Relaxed structures: YRh2Sn

One point defect at a time was put into YRh2Sn: Y vacancy; Rh-on-Y antisite; Sn vacancy. The perfect cell has 32 atoms. Its lattice was held, and the atoms relaxed.

A neutral Y vacancy in YRh2Sn (P63/mmc), 32-atom cell, relaxed in r2SCAN:
{"group": "P-6m2", "cell": {"a": 8.912, "c": 8.998}, "sites": [["Rh", "2g", 0, 0, 0.1619], ["Rh", "2i", "2/3", "1/3", 0.3123], ["Rh", "6n", 0.1669, 0.3337, 0.3348], ["Rh", "6n", 0.5001, 0.0002, 0.1659], ["Sn", "2h", "1/3", "2/3", 0.2558], ["Sn", "6n", 0.3303, 0.1651, 0.244], ["Y", "1b", 0, 0, 0.5], ["Y", "3j", 0.1698, 0.3395, 0], ["Y", "3k", 0.5055, 0.011, 0.5]]}

A neutral Y vacancy in YRh2Sn (P63/mmc), 32-atom cell, relaxed in PBEsol:
{"group": "P-6m2", "cell": {"a": 8.88, "c": 8.852}, "sites": [["Rh", "2g", 0, 0, 0.1607], ["Rh", "2i", "2/3", "1/3", 0.3134], ["Rh", "6n", 0.0004, 0.5002, 0.1647], ["Rh", "6n", 0.1665, 0.3331, 0.3368], ["Sn", "2h", "1/3", "2/3", 0.2587], ["Sn", "6n", 0.3308, 0.1654, 0.2417], ["Y", "1b", 0, 0, 0.5], ["Y", "3j", 0.1706, 0.3411, 0], ["Y", "3k", 0.5065, 0.013, 0.5]]}

A neutral Rh-on-Y antisite in YRh2Sn (P63/mmc), 32-atom cell, relaxed in r2SCAN:
{"group": "P-6m2", "cell": {"a": 8.912, "c": 8.998}, "sites": [["Rh", "1e", "2/3", "1/3", 0], ["Rh", "2g", 0, 0, 0.1684], ["Rh", "2i", "2/3", "1/3", 0.3147], ["Rh", "6n", 0.1689, 0.3378, 0.3329], ["Rh", "6n", 0.5068, 0.0137, 0.1535], ["Sn", "2h", "1/3", "2/3", 0.2422], ["Sn", "6n", 0.3308, 0.1654, 0.2509], ["Y", "1b", 0, 0, 0.5], ["Y", "3j", 0.1654, 0.3308, 0], ["Y", "3k", 0.5022, 0.0043, 0.5]]}

A neutral Rh-on-Y antisite in YRh2Sn (P63/mmc), 32-atom cell, relaxed in PBEsol:
{"group": "P-6m2", "cell": {"a": 8.88, "c": 8.852}, "sites": [["Rh", "1e", "2/3", "1/3", 0], ["Rh", "2g", 0, 0, 0.1666], ["Rh", "2i", "2/3", "1/3", 0.3166], ["Rh", "6n", 0.1687, 0.3374, 0.335], ["Rh", "6n", 0.5065, 0.013, 0.1545], ["Sn", "2h", "1/3", "2/3", 0.2422], ["Sn", "6n", 0.3308, 0.1654, 0.2499], ["Y", "1b", 0, 0, 0.5], ["Y", "3j", 0.166, 0.3319, 0], ["Y", "3k", 0.5026, 0.0053, 0.5]]}

A neutral Sn vacancy in YRh2Sn (P63/mmc), 32-atom cell, relaxed in r2SCAN:
{"group": "P-3m1", "cell": {"a": 8.912, "c": 8.998}, "sites": [["Rh", "2d", "1/3", "2/3", 0.5788], ["Rh", "2d", "1/3", "2/3", 0.9148], ["Rh", "6i", 0.1614, 0.3229, 0.0746], ["Rh", "6i", 0.1667, 0.3334, 0.4175], ["Sn", "1b", 0, 0, 0.5], ["Sn", "3e", 0, 0.5, 0], ["Sn", "3f", 0, 0.5, 0.5], ["Y", "2d", "1/3", "2/3", 0.2413], ["Y", "6i", 0.1655, 0.3309, 0.7502]]}

A neutral Sn vacancy in YRh2Sn (P63/mmc), 32-atom cell, relaxed in PBEsol:
{"group": "P-3m1", "cell": {"a": 8.88, "c": 8.852}, "sites": [["Rh", "2d", "1/3", "2/3", 0.5802], ["Rh", "2d", "1/3", "2/3", 0.912], ["Rh", "6i", 0.1617, 0.3234, 0.0765], ["Rh", "6i", 0.1668, 0.3336, 0.4157], ["Sn", "1b", 0, 0, 0.5], ["Sn", "3e", 0, 0.5, 0], ["Sn", "3f", 0, 0.5, 0.5], ["Y", "2d", "1/3", "2/3", 0.241], ["Y", "6i", 0.165, 0.3301, 0.7506]]}
